Crystal record: InGaNSb (P2221)

This crystal was built from InGaAsSb (P2221; itself made from GaSb by substitution) by replacing As by N.

We optimised the atoms and lattice with plane-wave PBE in our DFT code, keeping the symmetry. For comparison we relaxed it with the machine-learned potential MACE-MPA-0.

Computing times, on virtual CPUs of a shared Intel Xeon (Granite Rapids) server
Method | k-points | One run
PBE (our DFT code) | 6×6×6 | 2.7 min on 1 CPU
HSEsol (VASP) | 3×3×3 | not given
MACE-MPA-0 | n/a | under 1 s on 1 CPU
One run is the wall time to compute the 8-atom cell from scratch, at fixed geometry with those k-points, plus any analysis of its bands, orbitals and charges, which differs between methods.

The cell's proportions changed by 39% as it relaxed. A machine-learned potential finds that this structure, once disturbed, distorts and gains at least 66 meV per atom. The density of states is a broadened average over interpolated bands, and can be 20% or more from the value at the Fermi level itself.

Orthorhombic, P2221 (No. 17), with a = 5.075 Å, b = 6.995 Å, c = 5.062 Å
Ga 2d (1/2, 0.140, 3/4)
N 2a (0.267, 0, 0)
In 2c (0, 0.189, 1/4)
Sb 2b (0.664, 1/2, 0)

Property | Method and value
Formation energy (eV/atom) | PBE gives 0.216, MACE-MPA-0 gives 0.086
Volume per atom (Å³) | PBE gives 22.46, MACE-MPA-0 gives 21.74
Density of states at E_F (states/eV per atom) | PBE gives 0.38
Highest phonon at Γ (cm⁻¹) | PBE gives 458, MACE-MPA-0 gives 404

It has no band gap in PBE. r2SCAN in our DFT code has no result, as its relaxation didn't settle in 14 steps.

At 0 K, PBE finds it unstable, with imaginary vibration at the zone centre (down to 49i cm⁻¹). In PBE it is unstable against its elements.